Trigonal RbAlSbH from first principles

The starting structure is a calculated one from the Alexandria database (agm005180738).

How was it computed?
VASP relaxed the cell in r2SCAN, with PBE PAW potentials (H, Al, Rb_sv, Sb), a 520 eV cutoff, Gaussian smearing of 0.02 eV. That geometry also served for the hybrid HSE06 (VASP).

Computing times, on virtual CPUs of a shared Intel Xeon server
Method | k-points | One run
r2SCAN (VASP) | 8×8×8 | not given
r2SCAN+D3(BJ) (GPAW) | 8×8×8 | 5.9 min on 2 CPUs
B1WC (VASP) | 4×4×4 | not given
HSE06 (VASP) | 4×4×4 | not given
RPA@r2SCAN (VASP) | n/a | not given
One run is the wall time to compute the 4-atom cell from scratch, at fixed geometry with those k-points, plus any analysis of its bands, orbitals and charges, which differs between methods. The RPA's time for a cell covers about twenty starts of its program, on the primitive cell and several k-meshes, which count as one run.

Spin-orbit coupling is left out of the gap, though the crystal holds Sb. A mobility here is the drift mobility that phonons alone allow, with no impurities, defects or alloy disorder; a Hall mobility can be 0.6 to 2 times that. It is from the Boltzmann equation at the r2SCAN geometry, with bands fitted to a separate HSE06 run and spin–orbit coupling added. The phonons and couplings are PBEsol's, as the program for them takes no meta-GGA. The phonons are adjusted to match the speeds of sound and zone-centre vibrations of r2SCAN (VASP), and PBEsol's permittivity is lowered by a rule tuned to measured ones. In tests with r2SCAN the mobility was 0.7 to 1.2 times the highest measured one for the purest crystals (Si, Ge, GaAs and InP). Across 33 crystals this ratio was typically 1.3, as it was with PBEsol, and between 0.8 and 5 in four cases out of five. A change of under about 10% can be numerical. For electrons, two kinds of valley lie so close in energy that HSE06's usual error could change the mobility greatly.

Where are the atoms?
The crystal is trigonal (R3m). Its primitive cell in JSON:
{"lattice_angstrom": [[2.2, 3.8105, 0.0], [-2.2, 3.8105, 0.0], [0.0, -2.5403, 6.6031]], "species": ["H", "Al", "Rb", "Sb"], "fractional": [[0.6015, 0.6015, 0.8045], [0.5179, 0.5179, 0.5538], [0.0005, 0.0005, 0.0014], [0.8056, 0.8056, 0.4168]]}

What is known of its stability?
At 0 K, r2SCAN finds no imaginary vibration at the zone centre. The RPA's numerical error is about 5 meV per atom in a crystal with a clear gap and 15 in one without, or at times three times that, so it doesn't resolve smaller differences. In RPA@r2SCAN (VASP), at the r2SCAN geometry, this crystal's formation energy from the elements is −0.474 eV/atom.

What does the calculation predict?
Property | Method and value
Band gap (eV) | r2SCAN gives 2.10, HSE06 gives 2.46
Formation energy (eV/atom) | r2SCAN gives −0.451
Volume per atom (Å³) | r2SCAN gives 27.68
Electron mobility at 300 K (mean over directions), in cm²/(V s) | r2SCAN gives 35.9

In r2SCAN the valence edge is mainly Sb p.